Crystal record: ZrNb3Al2N2 (P3m1)

This crystal was modelled from ZrTi3Al2N2 (P3m1; itself made from Ti2AlN by substitution) by replacing Ti by Nb.

The geometry is from PBEsol (VASP, 520 eV cutoff) under symmetry constraints. Values from the machine-learned potential PET-OMat-S follow a separate relaxation.

Computing times, on virtual CPUs of a shared server
Method | k-points | One run
PBEsol (VASP) | 15×15×3 | 1.7 min on 2 CPUs
PET-OMat-S | n/a | under 1 s on 1 CPU
One run is the wall time to compute the 8-atom cell from scratch, at fixed geometry with those k-points, plus any analysis of its bands, orbitals and charges, which differs between methods.

The density of states is a broadened average over interpolated bands, and can be 20% or more from the value at the Fermi level itself.

Formation energy (eV/atom): PBEsol gives −0.924, PET-OMat-S gives −0.812
Volume per atom (Å³): PBEsol gives 14.39, PET-OMat-S gives 14.98
Bulk modulus (GPa): PET-OMat-S gives 160
Density of states at E_F (states/eV per atom): PBEsol gives 0.43

It has no band gap in PBEsol, and the states at the Fermi level are mainly Nb d.

At 0 K, PET-OMat-S finds no imaginary vibration in a supercell of 32 atoms.

The crystal is trigonal (P3m1). Its primitive cell in fractional coordinates:
a, b, c = 3.079, 3.079, 14.024 Å; α, β, γ = 90°, 90°, 120°
N 0 0 0.0024
N 0 0 0.4937
Al 0.3333 0.6667 0.2477
Al 0.6667 0.3333 0.7566
Nb 0.3333 0.6667 0.9146
Nb 0.6667 0.3333 0.4062
Nb 0.6667 0.3333 0.0901
Zr 0.3333 0.6667 0.5887